Orthorhombic SrCa5Sn10 from first principles

SrCa5Sn10 was modelled from Sr3Sn5 (Cmcm) by replacing 83.3% of the Sr by Ca in an ordered pattern.

Structure relaxed by r2SCAN in our DFT code. Relaxed separately: the hybrid HISS (our DFT code), PBEsol (our DFT code) and the machine-learned potential SevenNet-0.

Computing times, on virtual CPUs of a shared AMD EPYC server
Method | k-points | One run
r2SCAN (our DFT code) | 5×5×3 | 3.1 min on 1 CPU
PBEsol (our DFT code) | 5×5×3 | 95 s on 1 CPU
LAK (VASP) | 5×5×3 | not given
HISS (our DFT code) | 5×5×3 | 2.4 min on 12 CPUs
SevenNet-0 | n/a | under 1 s on 1 CPU
One run is the wall time to compute the 16-atom cell from scratch, at fixed geometry with those k-points, plus any analysis of its bands, orbitals and charges, which differs between methods.

HISS tends to make a metal's bands too wide and its moments too large, so a GGA is often nearer to measurement. HISS is a doubly range-separated hybrid on PBE, with exact exchange only at middle range. The density of states is a broadened average over interpolated bands, and can be 20% or more from the value at the Fermi level itself.

{"space_group": "Amm2 (No. 38)", "abc_angstrom": [10.642, 10.398, 8.381], "angles": [90, 90, 90], "sites": [["Sr", "2b", 0.5, 0, 0.8585], ["Ca", "2a", 0, 0, 0.1412], ["Ca", "8f", 0.2492, 0.2976, 0.0015], ["Sn", "2b", 0.5, 0, 0.462], ["Sn", "2a", 0, 0, 0.5345], ["Sn", "4c", 0.1971, 0, 0.8103], ["Sn", "4c", 0.2965, 0, 0.1914], ["Sn", "4e", 0.5, 0.2033, 0.2075], ["Sn", "4d", 0, 0.292, 0.2897]]}

Property | r2SCAN | HISS | PBEsol | SevenNet-0
Formation energy (eV/atom) | −0.555 | n/a | −0.585 | −0.560
Volume per atom (Å³) | 28.98 | 29.16 | 27.75 | 29.23
Bulk modulus (GPa) | 38 | n/a | 40 | 31
Density of states within 0.4 eV of E_F (states/eV per atom) | 0.37 | 0.32 | 0.40 | n/a
Shear modulus (GPa) | 20 | n/a | 20 | 5
Debye temperature from elasticity (K) | 209 | n/a | 211 | 112

It has no band gap in r2SCAN. It has none in HISS either.

At 0 K, PBEsol finds no imaginary vibration at the zone centre. Its r2SCAN energy of mixing from Sr3Sn5 and Ca3Sn5 in the Cmcm structure is +11 meV/atom.